Relaxed structures: LaRhP

Films of LaRhP with (11-20) faces were cut to different thicknesses. Each has the bulk's composition, and bare surfaces. Indices refer to the conventional cell of the ordered crystal (P63/mmc). The in-plane lattice was held at the bulk's, and all atoms relaxed.

The (11-20) surface of LaRhP (P63/mmc), 4.1 Å film, relaxed in r2SCAN (VASP):
12
Lattice="8.4441 0 0 0 7.1254 0 0 0 15.0447" pbc="T T F"
P 2.111 1.201 6.464
P 6.333 5.925 6.464
La 0 3.563 6.641
La 4.222 3.563 6.641
Rh 6.333 1.101 6.7
Rh 2.111 6.025 6.7
Rh 2.111 2.462 8.344
Rh 6.333 4.663 8.344
La 0 0 8.404
La 4.222 0 8.404
P 6.333 2.362 8.58
P 2.111 4.764 8.58

The (11-20) surface of LaRhP (P63/mmc), 4.1 Å film, relaxed in PBEsol (VASP):
12
Lattice="8.3161 0 0 0 7.0692 0 0 0 15.0447" pbc="T T F"
P 2.079 1.028 6.345
P 6.237 6.041 6.345
La 0 3.535 6.651
La 4.158 3.535 6.651
Rh 6.237 1.215 6.821
Rh 2.079 5.854 6.821
Rh 2.079 2.319 8.224
Rh 6.237 4.75 8.224
La 0 0 8.394
La 4.158 0 8.394
P 6.237 2.506 8.7
P 2.079 4.563 8.7

The (11-20) surface of LaRhP (P63/mmc), 6.1 Å film, relaxed in r2SCAN (VASP):
18
Lattice="8.4441 0 0 0 7.1254 0 0 0 17.0895" pbc="T T F"
P 2.111 1.261 6.509
La 0 3.563 6.476
La 4.222 3.563 6.476
P 6.333 5.865 6.509
Rh 6.333 1.157 6.717
Rh 2.111 5.969 6.717
La 0 0 8.545
La 4.222 0 8.545
P 6.333 2.417 8.545
Rh 2.111 2.459 8.545
P 2.111 4.709 8.545
Rh 6.333 4.667 8.545
Rh 6.333 1.157 10.372
Rh 2.111 5.969 10.372
P 2.111 1.261 10.581
La 0 3.563 10.613
La 4.222 3.563 10.613
P 6.333 5.865 10.581

The (11-20) surface of LaRhP (P63/mmc), 6.1 Å film, relaxed in PBEsol (VASP):
18
Lattice="8.3161 0 0 0 7.0692 0 0 0 17.0895" pbc="T T F"
P 2.079 1.224 6.513
La 0 3.535 6.506
La 4.158 3.535 6.506
P 6.237 5.845 6.513
Rh 6.237 1.157 6.714
Rh 2.079 5.912 6.714
La 0 0 8.545
La 4.158 0 8.545
Rh 2.079 2.404 8.545
P 6.237 2.414 8.545
P 2.079 4.656 8.545
Rh 6.237 4.666 8.545
Rh 6.237 1.157 10.376
Rh 2.079 5.912 10.376
P 2.079 1.224 10.576
La 0 3.535 10.583
La 4.158 3.535 10.583
P 6.237 5.845 10.576

The (11-20) surface of LaRhP (P63/mmc), 8.2 Å film, relaxed in r2SCAN (VASP):
24
Lattice="8.4441 0 0 0 7.1254 0 0 0 19.1342" pbc="T T F"
P 2.111 1.152 6.459
La 0 3.563 6.547
La 4.222 3.563 6.547
P 6.333 5.974 6.459
Rh 6.333 1.253 6.691
Rh 2.111 5.873 6.691
La 0 0 8.402
La 4.222 0 8.402
Rh 2.111 2.454 8.44
Rh 6.333 4.671 8.44
P 6.333 2.355 8.687
P 2.111 4.771 8.687
P 2.111 1.208 10.447
P 6.333 5.918 10.447
Rh 6.333 1.108 10.695
La 0 3.563 10.733
La 4.222 3.563 10.733
Rh 2.111 6.017 10.695
Rh 2.111 2.31 12.444
Rh 6.333 4.815 12.444
La 0 0 12.587
La 4.222 0 12.587
P 6.333 2.411 12.675
P 2.111 4.714 12.675

The (11-20) surface of LaRhP (P63/mmc), 8.2 Å film, relaxed in PBEsol (VASP):
24
Lattice="8.3161 0 0 0 7.0692 0 0 0 19.1342" pbc="T T F"
P 2.079 1.126 6.463
P 6.237 5.943 6.463
La 0 3.535 6.584
La 4.158 3.535 6.584
Rh 6.237 1.235 6.702
Rh 2.079 5.834 6.702
La 0 0 8.429
La 4.158 0 8.429
Rh 2.079 2.393 8.438
Rh 6.237 4.676 8.438
P 6.237 2.356 8.682
P 2.079 4.713 8.682
P 2.079 1.179 10.452
P 6.237 5.89 10.452
Rh 6.237 1.142 10.696
La 0 3.535 10.705
La 4.158 3.535 10.705
Rh 2.079 5.928 10.696
Rh 2.079 2.3 12.432
Rh 6.237 4.769 12.432
La 0 0 12.55
La 4.158 0 12.55
P 6.237 2.409 12.671
P 2.079 4.661 12.671
